Relaxed structures: Ga2In5As2Sb5

Hydrostatic pressure was applied to Ga2In5As2Sb5. The atoms and the lattice relaxed at each pressure.

Ga2In5As2Sb5 (R3m), at 0.5 GPa, relaxed in r2SCAN (VASP):
{"group": "R3m", "cell": {"a": 4.449, "c": 76.424}, "sites": [["As", "3a", 0, 0, 0.8231], ["As", "3a", 0, 0, 0.9646], ["Ga", "3a", 0, 0, 0.5725], ["Ga", "3a", 0, 0, 0.9967], ["In", "3a", 0, 0, 0.1458], ["In", "3a", 0, 0, 0.2872], ["In", "3a", 0, 0, 0.4285], ["In", "3a", 0, 0, 0.7112], ["In", "3a", 0, 0, 0.8576], ["Sb", "3a", 0, 0, 0.1088], ["Sb", "3a", 0, 0, 0.2501], ["Sb", "3a", 0, 0, 0.3917], ["Sb", "3a", 0, 0, 0.5379], ["Sb", "3a", 0, 0, 0.6743]]}

Ga2In5As2Sb5 (R3m), at 0.5 GPa, relaxed in PBEsol (VASP):
{"group": "R3m", "cell": {"a": 4.427, "c": 75.974}, "sites": [["As", "3a", 0, 0, 0.8231], ["As", "3a", 0, 0, 0.9645], ["Ga", "3a", 0, 0, 0.5727], ["Ga", "3a", 0, 0, 0.9968], ["In", "3a", 0, 0, 0.1459], ["In", "3a", 0, 0, 0.2873], ["In", "3a", 0, 0, 0.4284], ["In", "3a", 0, 0, 0.711], ["In", "3a", 0, 0, 0.8576], ["Sb", "3a", 0, 0, 0.1089], ["Sb", "3a", 0, 0, 0.2501], ["Sb", "3a", 0, 0, 0.3916], ["Sb", "3a", 0, 0, 0.538], ["Sb", "3a", 0, 0, 0.6742]]}

Ga2In5As2Sb5 (R3m), at 1 GPa, relaxed in r2SCAN (VASP):
{"group": "R3m", "cell": {"a": 4.433, "c": 76.171}, "sites": [["As", "3a", 0, 0, 0.8231], ["As", "3a", 0, 0, 0.9645], ["Ga", "3a", 0, 0, 0.5726], ["Ga", "3a", 0, 0, 0.9967], ["In", "3a", 0, 0, 0.1459], ["In", "3a", 0, 0, 0.2872], ["In", "3a", 0, 0, 0.4284], ["In", "3a", 0, 0, 0.7112], ["In", "3a", 0, 0, 0.8576], ["Sb", "3a", 0, 0, 0.1088], ["Sb", "3a", 0, 0, 0.2501], ["Sb", "3a", 0, 0, 0.3916], ["Sb", "3a", 0, 0, 0.5379], ["Sb", "3a", 0, 0, 0.6743]]}

Ga2In5As2Sb5 (R3m), at 1 GPa, relaxed in PBEsol (VASP):
{"group": "R3m", "cell": {"a": 4.415, "c": 75.762}, "sites": [["As", "3a", 0, 0, 0.8231], ["As", "3a", 0, 0, 0.9645], ["Ga", "3a", 0, 0, 0.5727], ["Ga", "3a", 0, 0, 0.9967], ["In", "3a", 0, 0, 0.1459], ["In", "3a", 0, 0, 0.2873], ["In", "3a", 0, 0, 0.4284], ["In", "3a", 0, 0, 0.711], ["In", "3a", 0, 0, 0.8576], ["Sb", "3a", 0, 0, 0.1089], ["Sb", "3a", 0, 0, 0.2501], ["Sb", "3a", 0, 0, 0.3916], ["Sb", "3a", 0, 0, 0.538], ["Sb", "3a", 0, 0, 0.6741]]}

Ga2In5As2Sb5 (R3m), at 1.5 GPa, relaxed in r2SCAN (VASP):
{"group": "R3m", "cell": {"a": 4.419, "c": 75.956}, "sites": [["As", "3a", 0, 0, 0.0355], ["As", "3a", 0, 0, 0.1769], ["Ga", "3a", 0, 0, 0.0033], ["Ga", "3a", 0, 0, 0.4274], ["In", "3a", 0, 0, 0.1424], ["In", "3a", 0, 0, 0.2888], ["In", "3a", 0, 0, 0.5716], ["In", "3a", 0, 0, 0.7128], ["In", "3a", 0, 0, 0.8541], ["Sb", "3a", 0, 0, 0.3257], ["Sb", "3a", 0, 0, 0.462], ["Sb", "3a", 0, 0, 0.6084], ["Sb", "3a", 0, 0, 0.7499], ["Sb", "3a", 0, 0, 0.8911]]}

Ga2In5As2Sb5 (R3m), at 1.5 GPa, relaxed in PBEsol (VASP):
{"group": "R3m", "cell": {"a": 4.401, "c": 75.535}, "sites": [["As", "3a", 0, 0, 0.0356], ["As", "3a", 0, 0, 0.177], ["Ga", "3a", 0, 0, 0.0033], ["Ga", "3a", 0, 0, 0.4273], ["In", "3a", 0, 0, 0.1424], ["In", "3a", 0, 0, 0.289], ["In", "3a", 0, 0, 0.5716], ["In", "3a", 0, 0, 0.7127], ["In", "3a", 0, 0, 0.8541], ["Sb", "3a", 0, 0, 0.3259], ["Sb", "3a", 0, 0, 0.462], ["Sb", "3a", 0, 0, 0.6084], ["Sb", "3a", 0, 0, 0.7499], ["Sb", "3a", 0, 0, 0.8911]]}
